Crystal record: Ta7NbPt4 (I4mm)

This crystal was modelled from Nb2Pd (P4/nmm) by replacing Pd by Pt, then replacing 87.5% of the Nb by Ta in an ordered pattern.

Method
Our DFT code relaxed the cell in r2SCAN, with our DFT code's soft PAW datasets, plane waves to 500 eV, Gaussian smearing of 0.1 eV. That geometry also served for RPA@r2SCAN (VASP). A copy was also relaxed with PBEsol (our DFT code).

Computing times, on virtual CPUs of a shared AMD EPYC server
Method | k-points | One run
r2SCAN (our DFT code) | 7×7×7 | 2.1 min on 1 CPU
PBEsol (our DFT code) | 7×7×7 | 2 min on 1 CPU
r2SCAN+SOC (our DFT code) | 7×7×7 | 3.8 min on 2 CPUs
RPA@r2SCAN (VASP) | n/a | not given
One run is the wall time to compute the 12-atom cell from scratch, at fixed geometry with those k-points, plus any analysis of its bands, orbitals and charges, which differs between methods. The RPA's time for a cell covers about twenty starts of its program, on the primitive cell and several k-meshes, which count as one run.

The RPA's numerical error is about 5 meV per atom in a crystal with a clear gap and 15 in one without, or at times three times that, so it doesn't resolve smaller differences. The density of states is a broadened average over interpolated bands, and can be 20% or more from the value at the Fermi level itself.

Structure
The crystal is tetragonal (I4mm). Its primitive cell in POSCAR format:
Ta7NbPt4
1.0
-3.3564 3.3564 0
-3.3564 -3.3564 0
3.3564 0 9.1352
Ta Nb Pt
7 1 4
Direct
0.791 0.791 0.0821
0.291 0.291 0.0821
0.7088 0.2088 0.9176
0.1155 0.1155 0.7309
0.6155 0.6155 0.7309
0.3854 0.8854 0.2709
0.8842 0.3842 0.2685
0.2087 0.7087 0.9173
0.9551 0.9551 0.4101
0.4551 0.4551 0.4101
0.5451 0.0451 0.5901
0.0447 0.5447 0.5894

Stability
At 0 K, r2SCAN finds no imaginary vibration at the zone centre. Its r2SCAN energy of mixing from Nb2Pt and Ta2Pt in the P4/nmm structure is −5 meV/atom. In RPA@r2SCAN (VASP), at the r2SCAN geometry, this crystal's energy of mixing from Nb2Pt and Ta2Pt in the P4/nmm structure is 2.0 meV/atom. Between two structures, the frozen 4f shell of Ta can add up to 5 meV per atom for each 1% by which their volumes differ.

Properties
Method | Formation energy (eV/atom) | Volume per atom (Å³) | Bulk modulus (GPa) | Density of states within 0.4 eV of E_F (states/eV per atom)
r2SCAN | −0.466 | 17.15 | n/a | 0.75
PBEsol | −0.426 | 16.83 | 233 | 0.78
RPA@r2SCAN | −0.434 | n/a | n/a | n/a

It has no band gap in r2SCAN.